Crystal record: Ti2CuAl4 (R3m)

The starting structure is that of Al (Fm-3m), with 2/7 of the Al replaced by Ti and 1/7 of the Al replaced by Cu in one ordered arrangement.

We optimised the atoms and lattice with plane-wave r2SCAN in our DFT code, keeping the symmetry. We then ran the hybrid HSE06 (our DFT code) on the result. For comparison we relaxed it with PBEsol (our DFT code) and the machine-learned potential PET-MAD-S 1.6.

Computing times, on virtual CPUs of a shared AMD EPYC server
Method | k-points | One run
r2SCAN (our DFT code) | 15×15×15 | 1.9 min on 2 CPUs
r2SCAN (VASP) | 15×15×15 | not given
PBEsol (our DFT code) | 15×15×15 | 2.2 min on 1 CPU
r2SCAN (our DFT code, second run) | 15×15×15 | 98 s on 2 CPUs
HSE06 (our DFT code) | 14×14×14 | 2.4 min on 16 CPUs
HSE12 (our DFT code) | 14×14×14 | 3.1 min on 16 CPUs
PET-MAD-S 1.6 | n/a | under 1 s on 1 CPU
One run is the wall time to compute the 7-atom cell from scratch, at fixed geometry with those k-points, plus any analysis of its bands, orbitals and charges, which differs between methods.

HSE06 tends to make a metal's bands too wide and its moments too large, so a GGA is often nearer to measurement. The density of states is a broadened average over interpolated bands, and can be 20% or more from the value at the Fermi level itself.

{"space_group": "R3m (No. 160, hexagonal axes)", "abc_angstrom": [2.826, 2.826, 47.415], "angles": [90, 90, 120], "sites": [["Al", "3a", 0, 0, 0.7143], ["Al", "3a", 0, 0, 0.4305], ["Al", "3a", 0, 0, 0.5676], ["Al", "3a", 0, 0, 0.2838], ["Ti", "3a", 0, 0, 0.999], ["Ti", "3a", 0, 0, 0.1458], ["Cu", "3a", 0, 0, 0.8589]]}

At 0 K, PBEsol finds no imaginary vibration at the zone centre.

Formation energy (eV/atom): r2SCAN gives −0.105, PBEsol gives −0.106, PET-MAD-S 1.6 gives −0.091
Volume per atom (Å³): r2SCAN gives 15.62, PBEsol gives 15.47, PET-MAD-S 1.6 gives 15.63
Bulk modulus (GPa): PET-MAD-S 1.6 gives 96
Density of states at E_F (states/eV per atom): r2SCAN gives 0.74, HSE06 gives 0.58, PBEsol gives 0.78
Highest phonon at Γ (cm⁻¹): PBEsol gives 334, PET-MAD-S 1.6 gives 363

It has no band gap in r2SCAN. It has none in HSE06 or HSE12 either. The force field EAM disagrees on the bulk modulus, giving 70 GPa.